Tetragonal HfZrNb2O8 from first principles

HfZrNb2O8 was built from HfZrTi2O8 (I-4; itself made from ZrO2 by substitution) by replacing Ti by Nb.

The geometry is from PBEsol (VASP, 520 eV cutoff) under symmetry constraints. Values from the machine-learned potential SevenNet-0 follow a separate relaxation.

Computing times, on virtual CPUs of a shared server
Method | k-points | One run
PBEsol (VASP) | 9×9×9 | 3.2 min on 8 CPUs
SevenNet-0 | n/a | under 1 s on 1 CPU
One run is the wall time to compute the 12-atom cell from scratch, at fixed geometry with those k-points, plus any analysis of its bands, orbitals and charges, which differs between methods.

The density of states is a broadened average over interpolated bands, and can be 20% or more from the value at the Fermi level itself. The orbitals' densities at the program's own Fermi level add up to more than the PBEsol density of states. Two such values in three are over 10% too low, and some by half.

The crystal is tetragonal (I-4). Its primitive cell in POSCAR format:
HfZrNb2O8
1.0
-2.512 -2.512 5.1012
2.512 2.512 5.1012
-2.512 2.512 -5.1012
O Nb Zr Hf
8 2 1 1
Direct
0.9033 0.3781 0.9795
0.1774 0.6563 0.0345
0.0762 0.0967 0.4748
0.8571 0.8226 0.479
0.3986 0.9238 0.0205
0.6219 0.1429 0.9655
0.6219 0.6014 0.5252
0.3437 0.3781 0.521
0.75 0.25 0.5
0.5 0.5 0
0 0 0
0.25 0.75 0.5

At 0 K, SevenNet-0 finds it unstable against strain.

Property | Method and value
Formation energy (eV/atom) | PBEsol gives −3.007, SevenNet-0 gives −2.865
Volume per atom (Å³) | PBEsol gives 10.73, SevenNet-0 gives 11.38
Density of states within 0.4 eV of E_F (states/eV per atom) | PBEsol gives 0.62

It has no band gap in PBEsol, and the states at the Fermi level are mainly Nb d.